Relaxed structures: MnCo2Ni5

In MnCo2Ni5, a fraction x of the Ni atoms was replaced by Pt. Every composition used one cell of 8 atoms with 5 of these sites, and the atoms and the lattice relaxed.

MnCo2Ni5 (Fmm2), spin-polarized, relaxed in PBEsol (VASP):
{"group": "Fmm2", "cell": {"a": 4.915, "b": 8.062, "c": 8.59}, "sites": [["Co", "8c", 0, 0.2449, 0.3321], ["Mn", "4a", 0, 0, 0.9995], ["Ni", "4a", 0, 0, 0.4992], ["Ni", "8b", 0.25, 0.25, 0.0834], ["Ni", "8d", 0.2476, 0, 0.7502]]}

MnCo2Ni4Pt (Fmm2), spin-polarized, relaxed in PBEsol (VASP):
{"group": "Fmm2", "cell": {"a": 5.047, "b": 8.209, "c": 8.766}, "sites": [["Co", "8c", 0, 0.2493, 0.3288], ["Mn", "4a", 0, 0, 0.0003], ["Ni", "8b", 0.25, 0.25, 0.0863], ["Ni", "8d", 0.248, 0, 0.7505], ["Pt", "4a", 0, 0, 0.4986]]}

MnCo2Ni2Pt3 (Cm), spin-polarized, relaxed in PBEsol (VASP):
{"group": "Cm", "cell": {"a": 5.265, "b": 8.5, "c": 5.206, "beta": 119.9}, "sites": [["Co", "4b", 0.171, 0.2555, 0.3366], ["Mn", "2a", 0.4946, 0.5, 0.0031], ["Ni", "2a", 0.0077, 0.5, 0.0063], ["Ni", "2a", 0.4918, 0.5, 0.487], ["Pt", "2a", 0.4887, 0, 0.4882], ["Pt", "4b", 0.1726, 0.2442, 0.8411]]}

MnCo2NiPt4 (Fmm2), spin-polarized, relaxed in PBEsol (VASP):
{"group": "Fmm2", "cell": {"a": 5.356, "b": 8.633, "c": 9.125}, "sites": [["Co", "8c", 0, 0.246, 0.3311], ["Mn", "4a", 0, 0, 0.0024], ["Ni", "4a", 0, 0, 0.5004], ["Pt", "8b", 0.25, 0.25, 0.0749], ["Pt", "8d", 0.2486, 0, 0.7576]]}

MnCo2Pt5 (Fmm2), spin-polarized, relaxed in PBEsol (VASP):
{"group": "Fmm2", "cell": {"a": 5.398, "b": 8.81, "c": 9.325}, "sites": [["Co", "8c", 0, 0.2469, 0.3316], ["Mn", "4a", 0, 0, 0.0001], ["Pt", "4a", 0, 0, 0.4992], ["Pt", "8b", 0.25, 0.25, 0.0789], ["Pt", "8d", 0.2485, 0, 0.7549]]}
